Relaxed structures: VN

Biaxial strain was applied to VN in the (0001) plane. Positive strain is tensile. The atoms and the rest of the lattice relaxed, so that the only stress is the imposed one.

VN (P63/mmc), -1% biaxial strain in the (0001) plane, relaxed in r2SCAN (VASP):
{"group": "P6_3/mmc", "cell": {"a": 2.721, "c": 5.294}, "sites": [["N", "2c", "1/3", "2/3", 0.25], ["V", "2a", 0, 0, 0]]}

VN (P63/mmc), -1% biaxial strain in the (0001) plane, relaxed in PBEsol (VASP):
{"group": "P6_3/mmc", "cell": {"a": 2.692, "c": 5.288}, "sites": [["N", "2c", "1/3", "2/3", 0.25], ["V", "2a", 0, 0, 0]]}

VN (P63/mmc), -1% biaxial strain in the (0001) plane, relaxed in LDA (GPAW):
{"group": "P6_3/mmc", "cell": {"a": 2.674, "c": 5.243}, "sites": [["N", "2c", "1/3", "2/3", 0.25], ["V", "2a", 0, 0, 0]]}

VN (P63/mmc), -2% biaxial strain in the (0001) plane, relaxed in r2SCAN (VASP):
{"group": "P6_3/mmc", "cell": {"a": 2.694, "c": 5.318}, "sites": [["N", "2c", "1/3", "2/3", 0.25], ["V", "2a", 0, 0, 0]]}

VN (P63/mmc), -2% biaxial strain in the (0001) plane, relaxed in PBEsol (VASP):
{"group": "P6_3/mmc", "cell": {"a": 2.665, "c": 5.311}, "sites": [["N", "2c", "1/3", "2/3", 0.25], ["V", "2a", 0, 0, 0]]}

VN (P63/mmc), -2% biaxial strain in the (0001) plane, relaxed in LDA (GPAW):
{"group": "P6_3/mmc", "cell": {"a": 2.647, "c": 5.267}, "sites": [["N", "2c", "1/3", "2/3", 0.25], ["V", "2a", 0, 0, 0]]}

VN (P63/mmc), -3% biaxial strain in the (0001) plane, relaxed in r2SCAN (VASP):
{"group": "P6_3/mmc", "cell": {"a": 2.666, "c": 5.341}, "sites": [["N", "2c", "1/3", "2/3", 0.25], ["V", "2a", 0, 0, 0]]}

VN (P63/mmc), -3% biaxial strain in the (0001) plane, relaxed in PBEsol (VASP):
{"group": "P6_3/mmc", "cell": {"a": 2.638, "c": 5.334}, "sites": [["N", "2c", "1/3", "2/3", 0.25], ["V", "2a", 0, 0, 0]]}

VN (P63/mmc), -3% biaxial strain in the (0001) plane, relaxed in LDA (GPAW):
{"group": "P6_3/mmc", "cell": {"a": 2.62, "c": 5.291}, "sites": [["N", "2c", "1/3", "2/3", 0.25], ["V", "2a", 0, 0, 0]]}

VN (P63/mmc), -3% biaxial strain in the (0001) plane, other dimensions held, relaxed in r2SCAN (VASP):
{"group": "P6_3/mmc", "cell": {"a": 2.666, "c": 5.27}, "sites": [["N", "2c", "1/3", "2/3", 0.25], ["V", "2a", 0, 0, 0]]}

VN (P63/mmc), -3% biaxial strain in the (0001) plane, other dimensions held, relaxed in PBEsol (VASP):
{"group": "P6_3/mmc", "cell": {"a": 2.638, "c": 5.264}, "sites": [["N", "2c", "1/3", "2/3", 0.25], ["V", "2a", 0, 0, 0]]}

VN (P63/mmc), -3% biaxial strain in the (0001) plane, other dimensions held, relaxed in LDA (GPAW):
{"group": "P6_3/mmc", "cell": {"a": 2.62, "c": 5.218}, "sites": [["N", "2c", "1/3", "2/3", 0.25], ["V", "2a", 0, 0, 0]]}
